Relaxed structures: TiMoSiGe

In TiMoSiGe, every Ti atom was replaced by V, Zr or Nb. Each began in the structure of TiMoSiGe, and the atoms and the lattice relaxed within its symmetry.

TiMoSiGe (Pmm2), relaxed in LDA (GPAW):
{"group": "Pmm2", "cell": {"a": 2.946, "b": 7.846, "c": 5.1}, "sites": [["Ge", "2g", 0, 0.2467, 0.634], ["Mo", "1a", 0, 0, 0.9699], ["Mo", "1c", 0.5, 0, 0.465], ["Si", "2h", 0.5, 0.2406, 0.1346], ["Ti", "1b", 0, 0.5, 0.9737], ["Ti", "1d", 0.5, 0.5, 0.4603]]}

TiMoSiGe (Pmm2), relaxed in r2SCAN (our DFT code):
{"group": "Pmm2", "cell": {"a": 3.002, "b": 7.871, "c": 5.204}, "sites": [["Ge", "2g", 0, 0.2458, 0.6343], ["Mo", "1a", 0, 0, 0.9704], ["Mo", "1c", 0.5, 0, 0.4642], ["Si", "2h", 0.5, 0.2388, 0.1347], ["Ti", "1b", 0, 0.5, 0.9741], ["Ti", "1d", 0.5, 0.5, 0.4593]]}

TiMoSiGe (Pmm2), relaxed in OFR2 (VASP):
{"group": "Pmm2", "cell": {"a": 2.989, "b": 7.862, "c": 5.186}, "sites": [["Ge", "2g", 0, 0.2461, 0.6343], ["Mo", "1a", 0, 0, 0.9701], ["Mo", "1c", 0.5, 0, 0.4643], ["Si", "2h", 0.5, 0.2391, 0.1348], ["Ti", "1b", 0, 0.5, 0.974], ["Ti", "1d", 0.5, 0.5, 0.4593]]}

VMoSiGe (Pmm2), relaxed in LDA (GPAW):
{"group": "Pmm2", "cell": {"a": 2.933, "b": 7.471, "c": 5.109}, "sites": [["Ge", "2g", 0, 0.2561, 0.6347], ["Mo", "1a", 0, 0, 0.9698], ["Mo", "1c", 0.5, 0, 0.4638], ["Si", "2h", 0.5, 0.2526, 0.1347], ["V", "1b", 0, 0.5, 0.9732], ["V", "1d", 0.5, 0.5, 0.4604]]}

VMoSiGe (Pmm2), relaxed in r2SCAN (our DFT code):
{"group": "Pmm2", "cell": {"a": 2.976, "b": 7.39, "c": 5.305}, "sites": [["Ge", "2g", 0, 0.2555, 0.6371], ["Mo", "1a", 0, 0, 0.9687], ["Mo", "1c", 0.5, 0, 0.4605], ["Si", "2h", 0.5, 0.2517, 0.1365], ["V", "1b", 0, 0.5, 0.9719], ["V", "1d", 0.5, 0.5, 0.4578]]}

VMoSiGe (Pmm2), relaxed in OFR2 (VASP):
{"group": "Pmm2", "cell": {"a": 2.966, "b": 7.404, "c": 5.268}, "sites": [["Ge", "2g", 0, 0.2556, 0.6367], ["Mo", "1a", 0, 0, 0.9689], ["Mo", "1c", 0.5, 0, 0.461], ["Si", "2h", 0.5, 0.2519, 0.1361], ["V", "1b", 0, 0.5, 0.9723], ["V", "1d", 0.5, 0.5, 0.4582]]}

VMoSiGe (Pmm2), relaxed in HSE06 (our DFT code) (doubtful: it relaxed to a cell whose proportions differ from the given one's by over 8%):
{"group": "Pmm2", "cell": {"a": 2.894, "b": 7.3, "c": 5.44}, "sites": [["Ge", "2g", 0, 0.256, 0.643], ["Mo", "1a", 0, 0, 0.9641], ["Mo", "1c", 0.5, 0, 0.4547], ["Si", "2h", 0.5, 0.2529, 0.1405], ["V", "1b", 0, 0.5, 0.9671], ["V", "1d", 0.5, 0.5, 0.453]]}

ZrMoSiGe (Pmm2), relaxed in r2SCAN (our DFT code):
{"group": "Pmm2", "cell": {"a": 3.16, "b": 7.942, "c": 5.482}, "sites": [["Ge", "2g", 0, 0.2305, 0.6336], ["Mo", "1a", 0, 0, 0.9724], ["Mo", "1c", 0.5, 0, 0.4627], ["Si", "2h", 0.5, 0.2246, 0.1351], ["Zr", "1b", 0, 0.5, 0.9713], ["Zr", "1d", 0.5, 0.5, 0.4623]]}

ZrMoSiGe (Pmm2), relaxed in HSE06 (our DFT code):
{"group": "Pmm2", "cell": {"a": 3.152, "b": 7.909, "c": 5.453}, "sites": [["Ge", "2g", 0, 0.2293, 0.6335], ["Mo", "1a", 0, 0, 0.972], ["Mo", "1c", 0.5, 0, 0.4628], ["Si", "2h", 0.5, 0.2232, 0.1349], ["Zr", "1b", 0, 0.5, 0.972], ["Zr", "1d", 0.5, 0.5, 0.4626]]}

NbMoSiGe (Pmm2), relaxed in r2SCAN (our DFT code):
{"group": "Pmm2", "cell": {"a": 3.066, "b": 7.478, "c": 5.583}, "sites": [["Ge", "2g", 0, 0.2401, 0.6391], ["Mo", "1a", 0, 0, 0.9684], ["Mo", "1c", 0.5, 0, 0.457], ["Nb", "1b", 0, 0.5, 0.9672], ["Nb", "1d", 0.5, 0.5, 0.4581], ["Si", "2h", 0.5, 0.2378, 0.1385]]}

NbMoSiGe (Pmm2), relaxed in HSE06 (our DFT code):
{"group": "Pmm2", "cell": {"a": 3.081, "b": 7.485, "c": 5.465}, "sites": [["Ge", "2g", 0, 0.2393, 0.6363], ["Mo", "1a", 0, 0, 0.9697], ["Mo", "1c", 0.5, 0, 0.4599], ["Nb", "1b", 0, 0.5, 0.9697], ["Nb", "1d", 0.5, 0.5, 0.4609], ["Si", "2h", 0.5, 0.2363, 0.1365]]}

ZrMoSiGe (Pmm2), held on the lattice of TiMoSiGe, relaxed in PBEsol (our DFT code):
{"group": "Pmm2", "cell": {"a": 2.965, "b": 7.911, "c": 5.133}, "sites": [["Ge", "2g", 0, 0.2348, 0.6338], ["Mo", "1a", 0, 0, 0.9709], ["Mo", "1c", 0.5, 0, 0.464], ["Si", "2h", 0.5, 0.2303, 0.1346], ["Zr", "1b", 0, 0.5, 0.9706], ["Zr", "1d", 0.5, 0.5, 0.4637]]}

ZrMoSiGe (Pmm2), held on the lattice of TiMoSiGe, relaxed in r2SCAN (our DFT code):
{"group": "Pmm2", "cell": {"a": 3.001, "b": 7.87, "c": 5.205}, "sites": [["Ge", "2g", 0, 0.2338, 0.634], ["Mo", "1a", 0, 0, 0.9711], ["Mo", "1c", 0.5, 0, 0.4637], ["Si", "2h", 0.5, 0.2288, 0.1348], ["Zr", "1b", 0, 0.5, 0.9705], ["Zr", "1d", 0.5, 0.5, 0.4631]]}

ZrMoSiGe (Pmm2), held on the lattice of TiMoSiGe, relaxed in HSE06 (our DFT code):
{"group": "Pmm2", "cell": {"a": 2.998, "b": 7.801, "c": 5.198}, "sites": [["Ge", "2g", 0, 0.2331, 0.6338], ["Mo", "1a", 0, 0, 0.9711], ["Mo", "1c", 0.5, 0, 0.4639], ["Si", "2h", 0.5, 0.228, 0.1343], ["Zr", "1b", 0, 0.5, 0.9713], ["Zr", "1d", 0.5, 0.5, 0.4634]]}
